Orthorhombic Cr4OS3I4 from first principles

This crystal was derived from Cr4OS3Br4 (Pmm2; itself made from CrSBr by substitution) by replacing Br by I.

Method
The geometry is from rev-vdW-DF2 (VASP, 520 eV cutoff) under symmetry constraints. Single-point runs followed with r2SCAN (VASP).

Computing times, on virtual CPUs of a shared server
Method | k-points | One run
rev-vdW-DF2 (VASP) | 7×5×2 | 2.8 min on 16 CPUs
r2SCAN (VASP) | 7×5×2 | 27 min on 12 CPUs
HSE06 (VASP) | 4×3×1 | 15 min on 8 CPUs
One run is the wall time to compute the 12-atom cell from scratch, at fixed geometry with those k-points, plus any analysis of its bands, orbitals and charges, which differs between methods.

A machine-learned potential finds that this structure, once disturbed, distorts and gains at least 30 meV per atom. Spin-orbit coupling is left out of the properties listed below, though the crystal holds I. The formation energy's elemental references include the I2 molecule and the S8 molecule. The spins were started parallel, and another order may lie lower.

Structure
{"space_group": "Pmm2 (No. 25)", "abc_angstrom": [3.608, 4.555, 17.621], "angles": [90, 90, 90], "sites": [["O", "1a", 0, 0, 0.0186], ["S", "1d", 0.5, 0.5, 0.471], ["S", "1d", 0.5, 0.5, 0.966], ["S", "1a", 0, 0, 0.5327], ["Cr", "1c", 0.5, 0, 0.4433], ["Cr", "1b", 0, 0.5, 0.0496], ["Cr", "1c", 0.5, 0, 0.953], ["Cr", "1b", 0, 0.5, 0.5602], ["I", "1a", 0, 0, 0.33], ["I", "1d", 0.5, 0.5, 0.1633], ["I", "1a", 0, 0, 0.8386], ["I", "1d", 0.5, 0.5, 0.6737]]}

Properties
Property | rev-vdW-DF2 | r2SCAN
Band gap (eV) | 0.00 | 0.42
Formation energy (eV/atom) | −0.807 | n/a
Spin moment per atom (μB) | 1.00 | 1.00
Volume per atom (Å³) | 24.14 | n/a

It has no band gap in rev-vdW-DF2.